Computed properties of Ti2CrMo3N6 (P-31m)

Ti2CrMo3N6 was derived from CrMoN2 (P-3m1; itself made from MoN by substitution) by replacing 66.7% of the Cr by Ti in an ordered pattern.

How was it computed?
PBE: plane-wave DFT (Quantum ESPRESSO), gave the structure
MACE-MPA-0: machine-learned potential, relaxed for itself

Computing times, on virtual CPUs of a shared server
Method | k-points | One run
PBE (Quantum ESPRESSO) | 7×7×6 | 2.2 min on 6 CPUs
MACE-MPA-0 | n/a | under 1 s on 1 CPU
One run is the wall time to compute the 12-atom cell from scratch, at fixed geometry with those k-points, plus any analysis of its bands, orbitals and charges, which differs between methods.

The density of states is a broadened average over interpolated bands, and can be 20% or more from the value at the Fermi level itself. The properties listed below are for a state with no moment on Cr.

Where are the atoms?
The crystal is trigonal (P-31m). Its primitive cell in POSCAR format:
Ti2CrMo3N6
1.0
0 4.9164 0
-4.2577 -2.4582 0
0 0 5.5077
N Ti Cr Mo
6 2 1 3
Direct
0.9971 0.6638 0.2389
0.3362 0.3333 0.2389
0.6667 0.0029 0.2389
0.3362 0.0029 0.7611
0.6667 0.6638 0.7611
0.9971 0.3333 0.7611
0 0 0
0.3333 0.6667 0
0.6667 0.3333 0
0 0 0.5
0.3333 0.6667 0.5
0.6667 0.3333 0.5

What is known of its stability?
At 0 K, MACE-MPA-0 finds no imaginary vibration in a supercell of 48 atoms. Its PBE energy of mixing from CrMoN2 and TiMoN2 in the P-3m1 structure is −28 meV/atom. That counts from a cell that was computed with no moment, though it may have one.

What does the calculation predict?
Formation energy (eV/atom): PBE gives −0.836, MACE-MPA-0 gives −0.809
Volume per atom (Å³): PBE gives 9.61, MACE-MPA-0 gives 9.68
Bulk modulus (GPa): MACE-MPA-0 gives 372
Density of states within 0.4 eV of E_F (states/eV per atom): PBE gives 0.39

It has no band gap in PBE, and the states at the Fermi level are mainly Mo d and Cr d. Local-orbital PBE in the program SIESTA disagrees on the formation energy, giving −1.062 eV/atom.